KNaPH (P3m1)

The starting structure is a calculated one from the Alexandria database (agm005180837).

Method
r2SCAN: meta-GGA DFT (VASP), gave the structure
HSE06: hybrid DFT (VASP), relaxed for itself

Computing times, on virtual CPUs of a shared Intel Xeon server
Method | k-points | One run
r2SCAN (VASP) | 6×6×6 | not given
TPSS (Quantum ESPRESSO) | 6×6×6 | 2.9 min on 1 CPU
rMGGAC (VASP) | 6×6×6 | not given
DD-r2SCANH (VASP) | 4×4×4 | not given
HSE06 (VASP) | 4×4×4 | not given
RPA@r2SCAN (VASP) | n/a | not given
One run is the wall time to compute the 4-atom cell from scratch, at fixed geometry with those k-points, plus any analysis of its bands, orbitals and charges, which differs between methods. One run of DD-r2SCANH (VASP) leaves out the run for its permittivity. Semilocal runs correct the energies, forces and stresses of HSE06 (VASP) for a coarse k-mesh, and a single run's time leaves them out. The RPA's time for a cell covers about twenty starts of its program, on the primitive cell and several k-meshes, which count as one run.

The formation energy's elemental references include orthorhombic P. A mobility here is the drift mobility that phonons alone allow, with no impurities, defects or alloy disorder; a Hall mobility can be 0.6 to 2 times that. It is from the Boltzmann equation at the r2SCAN geometry, with bands fitted to a separate HSE06 run and spin–orbit coupling added. The phonons and couplings are PBEsol's, as the program for them takes no meta-GGA. The phonons are adjusted to match the speeds of sound and zone-centre vibrations of r2SCAN (VASP), and PBEsol's permittivity is lowered by a rule tuned to measured ones. In tests with r2SCAN the mobility was 0.7 to 1.2 times the highest measured one for the purest crystals (Si, Ge, GaAs and InP). Across 33 crystals this ratio was typically 1.3, as it was with PBEsol, and between 0.8 and 5 in four cases out of five. A change of under about 10% can be numerical. The HSE06 k-mesh is coarse, which can put its gap about 0.05 eV off.

Structure
The crystal is trigonal (P3m1). Its primitive cell in JSON:
{"lattice_angstrom": [[4.9609, 0.0, 0.0], [-2.4804, 4.2962, 0.0], [0.0, 0.0, 4.3143]], "species": ["H", "Na", "P", "K"], "fractional": [[0.6667, 0.3333, 0.1731], [0.3333, 0.6667, 0.5129], [0.6667, 0.3333, 0.5064], [0.0, 0.0, 0.0014]]}

Stability
At 0 K, r2SCAN finds no imaginary vibration at the zone centre. The RPA's numerical error is about 5 meV per atom in a crystal with a clear gap and 15 in one without, or at times three times that, so it doesn't resolve smaller differences. In RPA@r2SCAN (VASP), at the r2SCAN geometry, this crystal's formation energy from the elements is −0.416 eV/atom.

Properties
Property | Method and value
Band gap (eV) | r2SCAN gives 1.56, HSE06 gives 1.83
Formation energy (eV/atom) | r2SCAN gives −0.425, HSE06 gives −0.357
Volume per atom (Å³) | r2SCAN gives 22.99, HSE06 gives 23.22
Electron mobility at 300 K (mean over directions), in cm²/(V s) | r2SCAN gives 60.3

In r2SCAN the gap is indirect; the valence edge is mainly P p; the conduction edge is mainly P s and Na s. The hybrid DD-r2SCANH in the program VASP disagrees on the band gap, giving 2.53 eV. LDA in the program GPAW disagrees on the volume per atom, giving 20.87 Å³.